Relaxed structures: Co3Ni2Si10

In Co3Ni2Si10, one Ni atom in 4 was replaced by Cu or Au. All runs used one cell of 30 atoms, in which the atoms and the lattice relaxed.

Co3Ni2Si10 (P-1), relaxed in PBE:
{"group": "P-1", "cell": {"a": 3.803, "b": 6.575, "c": 8.509, "alpha": 75.15, "beta": 77.14, "gamma": 73.31}, "sites": [["Co", "1g", 0, 0.5, 0.5], ["Co", "2i", 0.1986, 0.9001, 0.7027], ["Ni", "2i", 0.3994, 0.3011, 0.9001], ["Si", "2i", 0.0012, 0.2514, 0.7452], ["Si", "2i", 0.1992, 0.6528, 0.9478], ["Si", "2i", 0.2014, 0.1476, 0.4505], ["Si", "2i", 0.3984, 0.0494, 0.1529], ["Si", "2i", 0.4004, 0.5545, 0.6458]]}

Cu substituting for Ni in Co3Ni2Si10 (P-1), 1 in 4, relaxed in PBE:
30
Lattice="-6.3181 1.9031 0.0023 0.0037 7.6246 -0.0012 -1.7209 -1.9056 -8.1374" pbc="T T T"
Si -5.744 0.034 -7.687
Si -5.744 3.774 -7.688
Ni -3.454 0.001 -7.32
Ni -3.453 3.812 -7.321
Si -7.473 1.903 -6.891
Si -7.488 5.715 -6.858
Si -2.874 1.902 -6.059
Si -2.869 5.722 -6.057
Co -6.899 3.81 -5.72
Co -6.896 7.621 -5.722
Si -4.619 -0.001 -5.251
Si -4.614 3.811 -5.246
Si -6.333 1.903 -4.478
Si -6.327 5.716 -4.475
Co -4.018 1.905 -4.066
Co -4.015 5.718 -4.068
Si -1.702 1.911 -3.666
Si -1.701 5.714 -3.672
Si -3.411 3.811 -2.888
Si -3.395 7.624 -2.928
Co -1.141 -0.001 -2.416
Co -1.134 3.813 -2.417
Si -5.179 1.942 -2.099
Si -5.174 5.678 -2.099
Si -0.575 1.91 -1.238
Si -0.609 5.714 -1.248
Ni -4.584 3.81 -0.815
Cu -4.583 7.623 -0.817
Si -2.279 3.807 -0.426
Si -2.243 7.629 -0.412

Au substituting for Ni in Co3Ni2Si10 (P-1), 1 in 4, relaxed in PBE:
30
Lattice="-6.3588 1.9094 -0.0182 0.0085 7.6658 -0.0029 -1.7595 -1.9152 -8.2534" pbc="T T T"
Si -5.779 0.12 -7.735
Si -5.776 3.705 -7.727
Ni -3.471 0.023 -7.42
Ni -3.476 3.811 -7.43
Si -7.542 1.919 -6.986
Si -7.582 5.735 -6.855
Si -2.902 5.753 -6.16
Si -2.888 1.913 -6.146
Co -6.95 3.813 -5.774
Co -6.962 7.674 -5.788
Si -4.672 -0.001 -5.342
Si -4.653 3.828 -5.345
Si -6.38 5.745 -4.553
Si -6.387 1.909 -4.55
Co -4.059 1.922 -4.171
Co -4.056 5.739 -4.172
Si -1.739 1.917 -3.724
Si -1.732 5.746 -3.729
Si -3.387 7.668 -3.081
Si -3.453 3.827 -2.956
Co -1.16 0.012 -2.468
Co -1.185 3.817 -2.477
Si -5.239 2.027 -2.215
Si -5.249 5.631 -2.215
Si -0.595 1.928 -1.265
Si -0.718 5.735 -1.319
Ni -4.626 3.831 -0.84
Au -4.603 7.658 -0.833
Si -2.296 3.822 -0.451
Si -2.13 7.675 -0.393
